CsClF2 (Pnnm)

The starting structure is a calculated one from the Alexandria database (agm002060914).

How was it computed?
The geometry is from r2SCAN (our DFT code, 500 eV cutoff) under symmetry constraints. Single-point runs followed with the hybrid HSE06 (our DFT code). Values from PBEsol (our DFT code) and the machine-learned potential PET-MAD-S 1.6 follow a separate relaxation.

Computing times, on virtual CPUs of a shared AMD EPYC server
Method | k-points | One run
r2SCAN (our DFT code) | 7×3×7 | 40 s on 1 CPU
PBEsol (our DFT code) | 7×3×7 | 25 s on 1 CPU
mTASK (VASP) | 7×3×7 | not given
r2SCAN+D3(BJ)-ATM (our DFT code) | 7×3×7 | 18 s on 1 CPU
DSH (VASP) | 4×2×4 | not given
HSE06 (our DFT code) | 4×2×4 | 54 s on 1 CPU
PET-MAD-S 1.6 | n/a | under 1 s on 1 CPU
One run is the wall time to compute the 8-atom cell from scratch, at fixed geometry with those k-points, plus any analysis of its bands, orbitals and charges, which differs between methods. One run of DSH (VASP) leaves out the run for its permittivity.

Where are the atoms?
data_CsClF2
_symmetry_space_group_name_H-M 'Pnnm'
_symmetry_Int_Tables_number 58
_cell_length_a 5.544
_cell_length_b 7.644
_cell_length_c 4.983
_cell_angle_alpha 90
_cell_angle_beta 90
_cell_angle_gamma 90
loop_
_atom_site_label
_atom_site_fract_x
_atom_site_fract_y
_atom_site_fract_z
F1 0.2633 0.3471 0
Cl1 0 0.5 0
Cs1 0 0 0

What does the calculation predict?
Property | r2SCAN | HSE06 | PBEsol | PET-MAD-S 1.6
Band gap (eV) | 4.29 | 5.74 | 3.78 | n/a
Formation energy (eV/atom) | −1.841 | n/a | −1.765 | −1.834
Volume per atom (Å³) | 26.40 | n/a | 26.15 | 26.27
Bulk modulus (GPa) | n/a | n/a | 12 | 13
Harmonic-mean hole mass (m_e) | 4.32 | n/a | 4.02 | n/a
Mean electronic permittivity | 2.18 | n/a | 2.25 | n/a
Shear modulus (GPa) | n/a | n/a | 3 | 6
Debye temperature from elasticity (K) | n/a | n/a | 111 | 150

In r2SCAN the gap is indirect; the valence edge is mainly Cl p and F p; the conduction edge is mainly Cl p and F p. The hybrid DSH in the program VASP disagrees on the band gap, giving 9.40 eV. LDA in the program Quantum ESPRESSO disagrees on the volume per atom, giving 22.83 Å³.

What is known of its stability?
At 0 K, r2SCAN finds a vibration that is very soft or unstable.